Sn3TeSeI2 (Cm)

This crystal was built from Pb3S2I2 (C2/m) by replacing Pb by Sn, then replacing S by Se, then replacing 50% of the Se by Te in an ordered pattern.

Method
Our DFT code relaxed the cell in HSE06, with our DFT code's soft PAW datasets, plane waves to 420 eV, Gaussian smearing of 0.02 eV, and energies, forces and stresses corrected to twice the k-points along each axis by r2SCAN's change. A copy was also relaxed with r2SCAN (our DFT code) and the machine-learned potential PET-OMAD-S.

Computing times, on virtual CPUs of a shared Intel Xeon server
Method | k-points | One run
HSE06 (our DFT code) | 4×4×2 | 2.6 min on 2 CPUs
r2SCAN (our DFT code) | 6×6×3 | 3.1 min on 1 CPU
GLLB-SC (GPAW) | 6×6×3 | not given
OFR2 (VASP) | 6×6×3 | not given
PET-OMAD-S | n/a | under 1 s on 1 CPU
One run is the wall time to compute the 7-atom cell from scratch, at fixed geometry with those k-points, plus any analysis of its bands, orbitals and charges, which differs between methods. Semilocal runs correct the energies, forces and stresses of HSE06 (our DFT code) for a coarse k-mesh, and a single run's time leaves them out.

Spin-orbit coupling is left out of the properties listed below, though the crystal holds I and Te. The formation energy's elemental references include the I2 molecule. The HSE06 k-mesh is coarse, which can put its gap about 0.05 eV off.

Structure
data_Sn3TeSeI2
_symmetry_space_group_name_H-M 'Cm'
_symmetry_Int_Tables_number 8
_cell_length_a 14.589
_cell_length_b 4.444
_cell_length_c 8.315
_cell_angle_alpha 90
_cell_angle_beta 99.71
_cell_angle_gamma 90
loop_
_atom_site_label
_atom_site_fract_x
_atom_site_fract_y
_atom_site_fract_z
Te1 0.6223 0 0.9
Se1 0.3607 0 0.084
I1 0.8843 0 0.652
I2 0.1259 0 0.3572
Sn1 0.9972 0 0.0132
Sn2 0.756 0 0.2107
Sn3 0.2535 0 0.7828

Properties
Property | HSE06 | r2SCAN | PET-OMAD-S
Band gap (eV) | 1.07 | 0.91 | n/a
Formation energy (eV/atom) | −0.445 | −0.473 | −0.472
Volume per atom (Å³) | 37.96 | 37.12 | 34.49
Bulk modulus (GPa) | n/a | n/a | 17
Harmonic-mean hole mass (m_e) | n/a | 0.32 | n/a

Stability
At 0 K, HSE06 finds no imaginary vibration at the zone centre. Its HSE06 energy of mixing from Sn3Se2I2 and Sn3Te2I2 in the C2/m structure is +3 meV/atom.